Trigonal Cs2CoNiCl6 from first principles

This crystal was built from CsNiCl3 (P63/mmc) by replacing 50% of the Ni by Co in an ordered pattern.

Structure relaxed by PBE in our DFT code. Also run on that structure: the hybrid HSE06 (our DFT code). Relaxed separately: the machine-learned potential MACE-MPA-0 and r2SCAN (our DFT code).

Computing times, on virtual CPUs of a shared Intel Xeon (Granite Rapids) server
Method | k-points | One run
PBE (our DFT code) | 5×5×5 | 1.9 min on 2 CPUs
r2SCAN (our DFT code) | 5×5×5 | 2.4 min on 2 CPUs
HSE06 (our DFT code) | 3×3×3 | 5.6 min on 2 CPUs
MACE-MPA-0 | n/a | under 1 s on 1 CPU
One run is the wall time to compute the 10-atom cell from scratch, at fixed geometry with those k-points, plus any analysis of its bands, orbitals and charges, which differs between methods.

The spins were started parallel, and another order may lie lower.

Band gap (eV): PBE gives 0.56, HSE06 gives 4.24, r2SCAN gives 1.68
Formation energy (eV/atom): PBE gives −1.249, MACE-MPA-0 gives −1.306, r2SCAN gives −1.609
Spin moment per atom (μB): PBE gives 0.50, HSE06 gives 0.50, r2SCAN gives 0.50
Volume per atom (Å³): PBE gives 28.23, MACE-MPA-0 gives 28.41, r2SCAN gives 27.00
Bulk modulus (GPa): PBE gives 15, MACE-MPA-0 gives 16
Shear modulus (GPa): PBE gives 7, MACE-MPA-0 gives 7

In PBE the valence edge is mainly Co d; the conduction edge is mainly Co d. Local-orbital LDA in the program CP2K has no result, as it didn't converge within the allowed steps.

At 0 K, PBE finds no imaginary vibration at the zone centre.

The crystal is trigonal (P-3m1). Its primitive cell in POSCAR format:
Cs2CoNiCl6
1.0
7.3981 0 0
-3.699 6.4069 0
0 0 5.9568
Cl Co Ni Cs
6 1 1 2
Direct
0.8498 0.6996 0.7531
0.1502 0.8498 0.2469
0.6996 0.8498 0.2469
0.3004 0.1502 0.7531
0.1502 0.3004 0.2469
0.8498 0.1502 0.7531
0 0 0.5
0 0 0
0.6667 0.3333 0.248
0.3333 0.6667 0.752